Relaxed structures: Pt2PdSi4

One point defect at a time was put into Pt2PdSi4: Si vacancy (6-fold site); Si interstitial; N interstitial. The perfect cell has 28 atoms. Its lattice was held, and the atoms relaxed.

A neutral Si vacancy (6-fold site) in Pt2PdSi4 (R-3m), 28-atom cell, relaxed in r2SCAN:
{"group": "R3m", "cell": {"a": 7.709, "c": 25.975}, "sites": [["Pd", "3a", 0, 0, 0.4995], ["Pd", "9b", 0.1802, 0.3605, 0.8322], ["Pt", "3a", 0, 0, 0.3974], ["Pt", "3a", 0, 0, 0.6013], ["Pt", "9b", 0.004, 0.502, 0.3969], ["Pt", "9b", 0.1711, 0.3422, 0.9366], ["Si", "3a", 0, 0, 0.1114], ["Si", "3a", 0, 0, 0.3049], ["Si", "3a", 0, 0, 0.6937], ["Si", "9b", 0.0018, 0.5009, 0.8845], ["Si", "9b", 0.002, 0.501, 0.6968], ["Si", "9b", 0.1677, 0.3353, 0.6358], ["Si", "9b", 0.1687, 0.3374, 0.4534]]}

A neutral Si vacancy (6-fold site) in Pt2PdSi4 (R-3m), 28-atom cell, relaxed in PBEsol:
{"group": "R3m", "cell": {"a": 7.683, "c": 25.901}, "sites": [["Pd", "3a", 0, 0, 0.0004], ["Pd", "9b", 0.0261, 0.5131, 0.0012], ["Pt", "3a", 0, 0, 0.102], ["Pt", "3a", 0, 0, 0.899], ["Pt", "9b", 0.009, 0.5045, 0.8972], ["Pt", "9b", 0.1689, 0.3377, 0.4362], ["Si", "3a", 0, 0, 0.1951], ["Si", "3a", 0, 0, 0.3878], ["Si", "3a", 0, 0, 0.8061], ["Si", "9b", 0.0023, 0.5011, 0.1979], ["Si", "9b", 0.0047, 0.5023, 0.379], ["Si", "9b", 0.1673, 0.3345, 0.9497], ["Si", "9b", 0.1675, 0.335, 0.1364]]}

A neutral Si interstitial in Pt2PdSi4 (R-3m), 28-atom cell, relaxed in r2SCAN:
29
Lattice="-3.8545 -6.6762 0 -3.8545 6.6762 0 0 -4.4508 -8.6583" pbc="T T T"
Si -2.318 -7.665 -8.552
Pd -5.711 -7.503 -8.645
Pd -4.106 -4.837 -8.62
Pd -0.281 -4.409 -8.648
Si -4.017 -8.928 -7.353
Si -2.014 -5.519 -7.334
Si -5.861 -5.55 -7.142
Si -3.83 -2.217 -7.012
Pt -5.81 -1.098 -6.06
Pt -3.853 -4.422 -5.961
Pt -3.87 2.219 -5.991
Pt -1.948 -1.12 -5.927
Si -3.866 -6.649 -5.08
Si -5.81 -3.316 -5.129
Si -3.898 0.011 -5.094
Si -1.933 -3.33 -5.041
Si -5.806 -1.028 -3.582
Si -3.909 2.319 -3.589
Si -3.844 -4.348 -3.536
Si -1.925 -0.993 -3.511
Pt -3.832 -6.545 -2.652
Pt -5.813 -3.26 -2.71
Pt -3.863 0.108 -2.653
Pt -1.941 -3.176 -2.602
Si -3.926 -2.194 -1.502
Si -1.941 1.189 -1.42
Si -3.823 4.633 -1.382
Si -5.912 0.767 -1.114
Pd -4.192 2.31 -0.687

A neutral Si interstitial in Pt2PdSi4 (R-3m), 28-atom cell, relaxed in PBEsol:
29
Lattice="-3.8413 -6.6534 0 -3.8413 6.6534 0 0 -4.4356 -8.6338" pbc="T T T"
Si -2.232 -7.631 -8.551
Pd -5.633 -7.422 -8.602
Pd -4.086 -4.781 -8.595
Pd -0.2 -4.383 -8.611
Si -3.983 -8.869 -7.352
Si -2.01 -5.476 -7.342
Si -5.864 -5.497 -7.131
Si -3.826 -2.212 -7.028
Pt -5.801 -1.09 -6.058
Pt -3.89 2.238 -5.966
Pt -3.864 -4.392 -5.94
Pt -1.962 -1.104 -5.923
Si -3.864 -6.627 -5.085
Si -5.813 -3.294 -5.102
Si -3.898 0.022 -5.09
Si -1.952 -3.305 -5.021
Si -5.798 -1.063 -3.564
Si -3.923 2.283 -3.575
Si -3.861 -4.37 -3.511
Si -1.938 -1.048 -3.499
Pt -3.851 -6.577 -2.654
Pt -5.821 -3.297 -2.665
Pt -1.966 -3.236 -2.557
Pt -3.864 0.072 -2.646
Si -3.915 -2.182 -1.478
Si -1.923 1.135 -1.35
Si -3.79 4.632 -1.312
Si -5.894 0.872 -1.189
Pd -4.058 2.305 -0.745

A neutral N interstitial in Pt2PdSi4 (R-3m), 28-atom cell, relaxed in r2SCAN:
29
Lattice="-3.8545 -6.6762 0 -3.8545 6.6762 0 0 -4.4508 -8.6583" pbc="T T T"
Pd -3.923 -10.691 -8.624
Pd -2.533 -8.017 -8.638
Pd -5.434 -7.8 -8.607
Pd -3.805 -4.038 -8.581
N -4.328 -0.37 -8.572
Si -1.49 -5.866 -7.611
Si -3.916 -1.815 -7.538
Si -5.7 -5.525 -7.39
Si -3.978 -8.944 -6.971
Pt -5.83 -1.142 -5.987
Pt -3.862 2.119 -5.998
Pt -3.959 -4.569 -5.948
Pt -2.032 -1.16 -5.944
Si -5.822 -3.387 -5.086
Si -2.01 -3.437 -5.119
Si -3.939 -6.748 -5.038
Si -3.927 -0.057 -5.049
Si -3.934 2.139 -3.565
Si -3.939 -4.555 -3.521
Si -5.864 -1.163 -3.541
Si -2.026 -1.2 -3.524
Pt -5.881 -3.404 -2.654
Pt -1.998 -3.439 -2.659
Pt -3.953 -6.795 -2.59
Pt -3.948 -0.08 -2.6
Si -3.926 4.346 -1.598
Si -3.942 -2.259 -1.502
Si -1.982 1.134 -1.389
Si -5.824 1.046 -1.346

A neutral N interstitial in Pt2PdSi4 (R-3m), 28-atom cell, relaxed in PBEsol:
29
Lattice="-3.8413 -6.6534 0 -3.8413 6.6534 0 0 -4.4356 -8.6338" pbc="T T T"
Pd -3.768 -10.73 -8.595
Pd -2.5 -8.051 -8.615
Pd -5.43 -7.852 -8.596
Pd -3.626 -4.201 -8.566
N -4.409 -0.326 -8.515
Si -1.624 -5.782 -7.56
Si -5.703 -5.506 -7.458
Si -3.914 -1.825 -7.55
Si -3.98 -8.946 -6.97
Pt -3.977 -4.549 -5.958
Pt -5.841 -1.158 -5.977
Pt -2.048 -1.128 -5.959
Pt -3.901 2.112 -5.969
Si -5.829 -3.39 -5.068
Si -2.038 -3.406 -5.117
Si -3.934 -6.715 -5.046
Si -3.941 -0.06 -5.049
Si -3.925 -4.504 -3.514
Si -5.835 -1.153 -3.532
Si -2.01 -1.171 -3.526
Si -3.921 2.155 -3.537
Pt -3.925 -6.741 -2.596
Pt -5.86 -3.367 -2.618
Pt -1.987 -3.387 -2.639
Pt -3.928 -0.061 -2.6
Si -3.903 4.383 -1.545
Si -3.913 -2.186 -1.383
Si -1.91 1.118 -1.379
Si -5.741 1.042 -1.336
